Fe2NiPb (F-43m)

This crystal was derived from Fe2NiSi (F-43m) by replacing Si by Pb.

Our DFT code relaxed the cell in r2SCAN, with our DFT code's soft PAW datasets, plane waves to 500 eV, Gaussian smearing of 0.1 eV. A copy was also relaxed with the hybrid HSE06 (our DFT code) and PBEsol (our DFT code).

Computing times, on virtual CPUs of a shared AMD EPYC server
Method | k-points | One run
r2SCAN (our DFT code) | 12×12×12 | 74 s on 1 CPU
r2SCAN (VASP) | 12×12×12 | not given
PBEsol (our DFT code) | 12×12×12 | 45 s on 1 CPU
r2SCAN+rVV10 (our DFT code) | 12×12×12 | 44 s on 1 CPU
r2SCAN-L (VASP) | 12×12×12 | not given
HSE06 (our DFT code) | 10×10×10 | 1.7 min on 12 CPUs
PBEsol+DMFT (w2dynamics) | 18×18×18 | not given
One run is the wall time to compute the 4-atom cell from scratch, at fixed geometry with those k-points, plus any analysis of its bands, orbitals and charges, which differs between methods. DMFT's k-points and times are for primitive cells, which can have fewer atoms, and one run covers its bands and all the iterations of its loop.

HSE06 tends to make a metal's bands too wide and its moments too large, so a GGA is often nearer to measurement. The density of states is a broadened average over interpolated bands, and can be 20% or more from the value at the Fermi level itself. Bulk Fe2NiPb was computed with parallel spins. At its relaxed geometry under PBEsol, the lower of two antiparallel starts ends about 35 meV per magnetic atom higher, and no other order was tried.

data_Fe2NiPb
_symmetry_space_group_name_H-M 'F-43m'
_symmetry_Int_Tables_number 216
_cell_length_a 6.116
_cell_length_b 6.116
_cell_length_c 6.116
_cell_angle_alpha 90
_cell_angle_beta 90
_cell_angle_gamma 90
loop_
_atom_site_label
_atom_site_fract_x
_atom_site_fract_y
_atom_site_fract_z
Pb1 0.25 0.25 0.75
Fe1 0 0 0
Fe2 0.25 0.25 0.25
Ni1 0 0 0.5

Formation energy (eV/atom): r2SCAN gives 0.300, HSE06 gives 0.192, PBEsol gives 0.336
Spin moment per atom (μB): r2SCAN gives 1.44, HSE06 gives 1.56, PBEsol gives 1.32
Volume per atom (Å³): r2SCAN gives 14.30, HSE06 gives 14.62, PBEsol gives 13.79
Bulk modulus (GPa): PBEsol gives 153
Density of states at E_F (states/eV per atom): r2SCAN gives 0.49, HSE06 gives 0.36, PBEsol gives 0.72

It has no band gap in r2SCAN, and the states at the Fermi level are mainly Fe d and Ni d. It has none in HSE06 either. Local-orbital vdW-DF in the program SIESTA disagrees on the volume per atom, giving 15.72 Å³. Dynamical mean-field theory (PBEsol+DMFT in w2dynamics; U = 6.6 eV and J = 0.82 eV on Fe d; U = 8.5 eV and J = 0.93 eV on Ni d) describes the paramagnet at 600 K. Such results depend on U and J. The paramagnet is a bad metal, in which d electrons of Fe scatter too strongly to form quasiparticles, so it has no mass enhancement. It has unscreened d moments of up to 2.6 μB.

At 0 K, r2SCAN finds no imaginary vibration at the zone centre. In r2SCAN it is unstable against its elements.